Relaxed structures: W2N

One point defect at a time was put into W2N: N vacancy; W vacancy; Xe interstitial. The perfect cell has 24 atoms. Its lattice was held, and the atoms relaxed.

W2N (P63/mmc), relaxed in r2SCAN:
{"group": "P6_3/mmc", "cell": {"a": 2.852, "c": 10.323}, "sites": [["N", "2d", "1/3", "2/3", 0.75], ["W", "4f", "1/3", "2/3", 0.1117]]}

A neutral N vacancy in W2N (P63/mmc), 24-atom cell, relaxed in r2SCAN:
{"group": "P-6m2", "cell": {"a": 5.703, "c": 10.323}, "sites": [["N", "1f", "2/3", "1/3", 0.5], ["N", "3j", 0.0021, 0.501, 0], ["N", "3k", 0.1668, 0.3337, 0.5], ["W", "2g", 0, 0, 0.3641], ["W", "2i", "2/3", "1/3", 0.1366], ["W", "6n", 0.0016, 0.5008, 0.3615], ["W", "6n", 0.1656, 0.3312, 0.1375]]}

A neutral N vacancy in W2N (P63/mmc), 24-atom cell, relaxed in PBEsol:
{"group": "P-6m2", "cell": {"a": 5.688, "c": 10.255}, "sites": [["N", "1f", "2/3", "1/3", 0.5], ["N", "3j", 0.0021, 0.5011, 0], ["N", "3k", 0.1667, 0.3335, 0.5], ["W", "2g", 0, 0, 0.3638], ["W", "2i", "2/3", "1/3", 0.1364], ["W", "6n", 0.0016, 0.5008, 0.3617], ["W", "6n", 0.1656, 0.3311, 0.1375]]}

A neutral W vacancy in W2N (P63/mmc), 24-atom cell, relaxed in r2SCAN:
{"group": "P3m1", "cell": {"a": 5.703, "c": 10.323}, "sites": [["N", "1a", 0, 0, 0.2434], ["N", "1c", "2/3", "1/3", 0.7443], ["N", "3d", 0.0012, 0.5006, 0.2517], ["N", "3d", 0.1712, 0.3424, 0.7545], ["W", "1a", 0, 0, 0.8739], ["W", "1c", "2/3", "1/3", 0.1153], ["W", "1c", "2/3", "1/3", 0.3943], ["W", "3d", 0.0009, 0.5005, 0.8868], ["W", "3d", 0.0115, 0.5057, 0.6109], ["W", "3d", 0.164, 0.328, 0.3902], ["W", "3d", 0.1665, 0.333, 0.1116]]}

A neutral W vacancy in W2N (P63/mmc), 24-atom cell, relaxed in PBEsol:
{"group": "P3m1", "cell": {"a": 5.688, "c": 10.255}, "sites": [["N", "1a", 0, 0, 0.2443], ["N", "1c", "2/3", "1/3", 0.7448], ["N", "3d", 0.0016, 0.5008, 0.2518], ["N", "3d", 0.1712, 0.3425, 0.7538], ["W", "1a", 0, 0, 0.8736], ["W", "1c", "2/3", "1/3", 0.1154], ["W", "1c", "2/3", "1/3", 0.3935], ["W", "3d", 0.0011, 0.5005, 0.8868], ["W", "3d", 0.0104, 0.5052, 0.6111], ["W", "3d", 0.1643, 0.3286, 0.3903], ["W", "3d", 0.1665, 0.3329, 0.1118]]}

A neutral Xe interstitial in W2N (P63/mmc), 24-atom cell, relaxed in r2SCAN:
25
Lattice="5.7033 0 0 -2.8516 4.9392 0 0 0 10.3226" pbc="T T T"
W 1.495 0.98 0.823
W 0.186 3.249 0.823
W 2.867 3.284 0.759
W 4.37 0.859 0.908
N 2.959 1.659 2.157
N 1.505 4.177 2.157
N 0.024 1.643 2.38
Xe -1.349 4.143 2.497
W 2.372 2.999 3.637
W 4.253 0.792 3.78
W 1.338 0.853 4.261
W -0.003 3.176 4.261
N 3.159 3.453 5.232
W 2.984 1.711 6.221
W 1.563 4.172 6.221
W 0.071 1.67 6.257
W -1.229 4.213 6.373
N 4.363 0.855 7.601
N 1.568 0.915 7.65
N 0.165 3.344 7.65
N 2.981 3.35 7.702
W 0.122 1.7 8.98
W 2.98 1.699 8.994
W -1.286 4.18 9.048
W 1.55 4.175 8.994

A neutral Xe interstitial in W2N (P63/mmc), 24-atom cell, relaxed in PBEsol:
25
Lattice="5.688 0 0 -2.844 4.9259 0 0 0 10.2554" pbc="T T T"
W 1.494 0.978 0.819
W 0.187 3.242 0.819
W 2.857 3.274 0.758
W 4.363 0.86 0.908
N 2.956 1.645 2.149
N 1.496 4.174 2.149
N 0.023 1.638 2.396
Xe -1.347 4.131 2.478
W 2.373 2.995 3.603
W 4.234 0.785 3.755
W 1.332 0.854 4.22
W -0.002 3.164 4.22
N 3.163 3.451 5.192
W 0.067 1.664 6.218
W 2.974 1.709 6.177
W 1.56 4.158 6.177
W -1.221 4.204 6.334
N 1.561 0.915 7.601
N 4.349 0.852 7.551
N 0.165 3.331 7.601
N 2.972 3.341 7.651
W 0.118 1.693 8.922
W 2.97 1.692 8.935
W 1.543 4.164 8.935
W -1.285 4.167 8.99
